Relaxed structures: Au5Sn

One point defect at a time was put into Au5Sn: Sn vacancy; Au vacancy (next to 10 Au and 2 Sn); Au interstitial. The perfect cell has 24 atoms. Its lattice was held, and the atoms relaxed.

A neutral Sn vacancy in Au5Sn (R32), 24-atom cell, relaxed in PBEsol (VASP):
{"group": "R32", "cell": {"a": 10.158, "c": 14.393}, "sites": [["Au", "6c", 0, 0, 0.3294], ["Au", "9e", 0, 0.1656, 0.5], ["Au", "9e", 0, 0.6625, 0.5], ["Au", "18f", 0.0047, 0.1664, 0.8369], ["Au", "18f", 0.0101, 0.5054, 0.6703], ["Sn", "9d", 0, 0.4987, 0]]}

A neutral Au vacancy (next to 10 Au and 2 Sn) in Au5Sn (R32), 24-atom cell, relaxed in PBEsol (VASP):
23
Lattice="0 -5.8645 -4.7976 5.0788 2.9323 -4.7976 5.0788 -2.9323 4.7976" pbc="T T T"
Au 5.965 -4.386 -7.172
Au 2.536 -4.398 -4.762
Au 5.083 -2.932 -4.804
Sn 5.119 -5.809 -4.705
Au 7.597 -4.38 -4.699
Au 5.084 -0.008 -4.721
Au 5.959 -7.312 -2.391
Au 3.409 -5.867 -2.415
Au 8.431 -5.884 -2.407
Au 0.832 -4.362 -2.389
Au 3.458 -2.965 -2.429
Au 8.455 -2.953 -2.383
Au 5.918 -1.545 -2.368
Au 3.393 -0.012 -2.399
Au 5.074 -5.837 -0.098
Sn 7.55 -4.406 -0.093
Au 2.544 -1.474 -0.077
Sn 5.075 -8.79 0
Sn 2.547 -4.412 0
Au 5.077 -2.936 0.007
Au 7.62 -1.463 -0.036
Au 5.895 -4.426 2.374
Au 3.362 -2.901 2.389

A neutral Au interstitial in Au5Sn (R32), 24-atom cell, relaxed in PBEsol (VASP):
25
Lattice="0 -5.8645 -4.7976 5.0788 2.9323 -4.7976 5.0788 -2.9323 4.7976" pbc="T T T"
Au 5.519 -1.355 -7.383
Au 5.867 -4.243 -7.24
Au 2.561 -4.546 -4.869
Au 5.004 -2.896 -4.895
Au 4.903 -0.018 -4.753
Au 7.577 -4.063 -4.548
Sn 2.342 -1.81 -4.541
Au 6.2 -1.275 -2.558
Au 5.765 -4.697 -2.528
Au 8.329 -6.026 -2.399
Au 3.128 -5.561 -2.42
Au 3.779 -2.833 -2.404
Au 3.522 -0.027 -2.416
Au 1.27 -1.66 -2.01
Au 8.023 -3.297 -1.902
Au 5.086 -6.21 -0.38
Sn 2.215 -4.145 -0.375
Au 5.464 -2.834 -0.261
Sn 5.217 0.062 -0.126
Au 7.717 -1.246 -0.043
Sn 0.075 -0.131 -0.033
Au 2.925 -1.5 0.173
Au 4.137 -4.464 1.374
Au 6.01 -1.768 2.223
Au 3.325 -2.374 2.74
